Relaxed structures: ScZr3Si4

In ScZr3Si4, a fraction x of the Sc atoms was replaced by Mg. Every composition used one cell of 16 atoms with 2 of these sites, and the atoms and the lattice relaxed.

MgZr3Si4 (Imm2), relaxed in PBE (GPAW):
{"group": "Imm2", "cell": {"a": 3.848, "b": 7.513, "c": 9.875}, "sites": [["Mg", "2a", 0, 0, 0.3477], ["Si", "2a", 0, 0, 0.0763], ["Si", "2b", 0, 0.5, 0.0902], ["Si", "4d", 0, 0.2521, 0.9207], ["Zr", "2b", 0, 0.5, 0.3638], ["Zr", "4d", 0, 0.247, 0.6403]]}
